Orthorhombic Li4GeS2O2 from first principles

This crystal was modelled from Li4GeO4 (Cmcm) by replacing 50% of the O by S in an ordered pattern.

Method
PBE: plane-wave DFT (VASP), gave the structure
HSE06@PBE: hybrid DFT (GPAW), at the PBE geometry
SevenNet-0+D3(BJ): machine-learned potential, relaxed for itself

Computing times, on virtual CPUs of a shared server
Method | k-points | One run
PBE (VASP) | 4×4×3 | not given
rSCAN (VASP) | 4×4×3 | not given
HSE06@PBE (GPAW) | 2×2×2 | 95 s on 4 CPUs
SevenNet-0+D3(BJ) | n/a | under 1 s on 1 CPU
One run is the wall time to compute the 18-atom cell from scratch, at fixed geometry with those k-points, plus any analysis of its bands, orbitals and charges, which differs between methods.

A machine-learned potential finds that this structure, once disturbed, distorts and gains at least 52 meV per atom. The formation energy's elemental references include the S8 molecule.

Structure
The crystal is orthorhombic (Cmcm). Its primitive cell in POSCAR format:
Li4GeS2O2
1.0
4.8267 -4.1549 0
4.8267 4.1549 0
0 0 6.4172
Li S O Ge
8 4 4 2
Direct
0.8548 0.4023 0.75
0.1452 0.5977 0.25
0.8689 0.8689 0
0.1311 0.1311 0.5
0.1311 0.1311 0
0.8689 0.8689 0.5
0.4023 0.8548 0.25
0.5977 0.1452 0.75
0.7595 0.6289 0.25
0.2405 0.3711 0.75
0.3711 0.2405 0.25
0.6289 0.7595 0.75
0.8205 0.1795 0.0096
0.1795 0.8205 0.5096
0.8205 0.1795 0.4904
0.1795 0.8205 0.9904
0.2934 0.7066 0.75
0.7066 0.2934 0.25

Stability
At 0 K, PBE finds it unstable, with imaginary vibration at the zone centre (down to 134i cm⁻¹).

Properties
Property | PBE | HSE06@PBE | SevenNet-0+D3(BJ)
Band gap (eV) | 1.92 | 3.00 | n/a
Formation energy (eV/atom) | −1.448 | n/a | −1.541
Volume per atom (Å³) | 14.30 | n/a | 13.81
Mean static permittivity | 41.3 | n/a | n/a

In PBE the gap is nearly direct; the valence edge is mainly S p.